Relaxed structures: Fe3N

The amount of C in Fe3N was varied, by putting it in place of one N atom in cells of 24 and 16 atoms. In each cell the atoms and the lattice relaxed.

C substituting for N in Fe3N (P6322), 16.7% C, spin-polarized, relaxed in PBEsol (VASP):
{"group": "R32", "cell": {"a": 7.927, "c": 12.791}, "sites": [["C", "3b", 0, 0, 0.5], ["Fe", "18f", 0.1068, 0.2263, 0.5841], ["Fe", "18f", 0.108, 0.5496, 0.9166], ["Fe", "18f", 0.1082, 0.5511, 0.5828], ["N", "6c", 0, 0, 0.167], ["N", "9d", 0, 0.6657, 0]]}

C substituting for N in Fe3N (P6322), 25% C, spin-polarized, relaxed in PBEsol (VASP):
{"group": "P312", "cell": {"a": 4.578, "c": 8.524}, "sites": [["C", "1a", 0, 0, 0], ["Fe", "6l", 0.008, 0.3413, 0.3751], ["Fe", "6l", 0.0111, 0.3461, 0.8748], ["N", "1b", 0, 0, 0.5], ["N", "2i", "2/3", "1/3", 0.2497]]}

C substituting for N in Fe3N (P6322), 25% C, spin-polarized, relaxed in r2SCAN (VASP) (doubtful):
{"group": "P312", "cell": {"a": 4.681, "c": 8.609}, "sites": [["C", "1a", 0, 0, 0], ["Fe", "6l", 0.0082, 0.3425, 0.3755], ["Fe", "6l", 0.0156, 0.3477, 0.8748], ["N", "1b", 0, 0, 0.5], ["N", "2i", "2/3", "1/3", 0.2481]]}
